Crystal record: Pb6Ge3Si5 (R3m)

Pb6Ge3Si5 was modelled from Sn6Ge3Si5 (R3m; itself made from Si by substitution) by replacing Sn by Pb.

r2SCAN: meta-GGA DFT (VASP), gave the structure
PBEsol: plane-wave DFT (VASP), relaxed for itself
PET-OMAD-S: machine-learned potential, relaxed for itself

Computing times, on virtual CPUs of a shared Intel Xeon server
Method | k-points | One run
r2SCAN (VASP) | 9×9×9 | 9.4 min on 16 CPUs
PBEsol (VASP) | 9×9×9 | 5.4 min on 16 CPUs
mBEEF (VASP) | 9×9×9 | 9.7 min on 16 CPUs
HSE06 (VASP) | 5×5×5 | 4.6 h on 16 CPUs
PET-OMAD-S | n/a | under 1 s on 1 CPU
One run is the wall time to compute the 14-atom cell from scratch, at fixed geometry with those k-points, plus any analysis of its bands, orbitals and charges, which differs between methods.

A machine-learned potential finds that this structure, once disturbed, distorts and gains at least 16 meV per atom. The density of states is a broadened average over interpolated bands, and can be 20% or more from the value at the Fermi level itself.

data_Pb6Ge3Si5
_symmetry_space_group_name_H-M 'R3m'
_symmetry_Int_Tables_number 160
_cell_length_a 4.29
_cell_length_b 4.29
_cell_length_c 76.377
_cell_angle_alpha 90
_cell_angle_beta 90
_cell_angle_gamma 120
loop_
_atom_site_label
_atom_site_fract_x
_atom_site_fract_y
_atom_site_fract_z
Si1 0 0 0.3569
Si2 0 0 0.0642
Si3 0 0 0.7784
Si4 0 0 0.9031
Si5 0 0 0.6105
Ge1 0 0 0.0326
Ge2 0 0 0.9346
Ge3 0 0 0.6418
Pb1 0 0 0.7432
Pb2 0 0 0.4574
Pb3 0 0 0.1845
Pb4 0 0 0.497
Pb5 0 0 0.224
Pb6 0 0 0.3218

Formation energy (eV/atom): r2SCAN gives 0.321, PBEsol gives 0.359, PET-OMAD-S gives 0.333
Volume per atom (Å³): r2SCAN gives 28.99, PBEsol gives 28.50, PET-OMAD-S gives 28.58
Density of states within 0.4 eV of E_F (states/eV per atom): r2SCAN gives 0.21, PBEsol gives 0.35

It has no band gap in r2SCAN.

At 0 K, PET-OMAD-S finds it unstable, with imaginary vibration in a supercell of 56 atoms (down to 33i cm⁻¹). In r2SCAN it is unstable against its elements.